Relaxed structures: Ag4GeCS6

In Ag4GeCS6, every Ag atom was replaced by Li, Na or K. Each began in the structure of Ag4GeCS6, and the atoms and the lattice relaxed within its symmetry.

Ag4GeCS6 (Cm), relaxed in RPBE (SIESTA):
{"group": "Cm", "cell": {"a": 7.177, "b": 12.091, "c": 7.406, "beta": 95.68}, "sites": [["Ag", "4b", 0.131, 0.14, 0.5158], ["Ag", "4b", 0.4478, 0.3733, 0.9084], ["C", "2a", 0.3124, 0, 0.17], ["Ge", "2a", 0.1179, 0.5, 0.5409], ["S", "2a", 0.0608, 0.5, 0.2207], ["S", "2a", 0.3558, 0, 0.6782], ["S", "4b", 0.2071, 0.1287, 0.1509], ["S", "4b", 0.2907, 0.3417, 0.6031]]}

Li4GeCS6 (Cm), relaxed in RPBE (SIESTA):
{"group": "Cm", "cell": {"a": 6.676, "b": 11.473, "c": 6.866, "beta": 94.77}, "sites": [["C", "2a", 0.3328, 0, 0.129], ["Ge", "2a", 0.1494, 0.5, 0.5425], ["Li", "4b", 0.1629, 0.1609, 0.5068], ["Li", "4b", 0.3324, 0.339, 0.9858], ["S", "2a", 0.1031, 0.5, 0.1667], ["S", "2a", 0.3498, 0, 0.6481], ["S", "4b", 0.209, 0.1324, 0.1252], ["S", "4b", 0.3281, 0.339, 0.622]]}

Na4GeCS6 (Cm), relaxed in RPBE (SIESTA):
{"group": "Cm", "cell": {"a": 6.803, "b": 11.664, "c": 8.011, "beta": 90.24}, "sites": [["C", "2a", 0.4087, 0, 0.1984], ["Ge", "2a", 0.0503, 0.5, 0.6027], ["Na", "4b", 0.0184, 0.1877, 0.4284], ["Na", "4b", 0.0584, 0.156, 0.865], ["S", "2a", 0.142, 0.5, 0.301], ["S", "2a", 0.2225, 0, 0.618], ["S", "4b", 0.2073, 0.3381, 0.6745], ["S", "4b", 0.3041, 0.1319, 0.155]]}

K4GeCS6 (P-62m), relaxed in r2SCAN (our DFT code):
{"group": "P-62m", "cell": {"a": 6.877, "c": 8.286}, "sites": [["C", "1a", 0, 0, 0], ["Ge", "1b", 0, 0, 0.5], ["K", "4h", "1/3", "2/3", 0.2426], ["S", "3f", 0, 0.7496, 0], ["S", "3g", 0, 0.3084, 0.5]]}

K4GeCS6 (started in P-62m), relaxed in RPBE (SIESTA):
{"group": "Cm", "cell": {"a": 7.071, "b": 12.249, "c": 8.748, "beta": 90.01}, "sites": [["C", "2a", 0.5, 0, 0.8362], ["Ge", "2a", 0, 0.5, 0.3362], ["K", "4b", 0.0001, 0.1666, 0.5926], ["K", "4b", 0.4999, 0.3333, 0.0798], ["S", "2a", 0.2519, 0, 0.8362], ["S", "2a", 0.3091, 0.5, 0.3361], ["S", "4b", 0.124, 0.376, 0.8361], ["S", "4b", 0.3455, 0.1545, 0.3362]]}

K4GeCS6 (Cm), held on the lattice of Ag4GeCS6, relaxed in PBE (our DFT code):
{"group": "Cm", "cell": {"a": 7.005, "b": 11.814, "c": 7.047, "beta": 93.55}, "sites": [["C", "2a", 0.4917, 0, 0.1644], ["Ge", "2a", 0.0085, 0.5, 0.6661], ["K", "4b", 0.0028, 0.1758, 0.926], ["K", "4b", 0.497, 0.3449, 0.4008], ["S", "2a", 0.2076, 0, 0.6918], ["S", "2a", 0.2325, 0.5, 0.1302], ["S", "4b", 0.1589, 0.3443, 0.6491], ["S", "4b", 0.371, 0.1254, 0.1808]]}

K4GeCS6 (Cm), held on the lattice of Ag4GeCS6, relaxed in RPBE (SIESTA):
{"group": "Cm", "cell": {"a": 7.177, "b": 12.093, "c": 7.408, "beta": 95.69}, "sites": [["C", "2a", 0.4886, 0, 0.164], ["Ge", "2a", 0.0112, 0.5, 0.6691], ["K", "4b", 0.008, 0.1803, 0.9245], ["K", "4b", 0.493, 0.3459, 0.4017], ["S", "2a", 0.2124, 0, 0.6958], ["S", "2a", 0.2231, 0.5, 0.1207], ["S", "4b", 0.1604, 0.3449, 0.6476], ["S", "4b", 0.371, 0.1242, 0.1844]]}
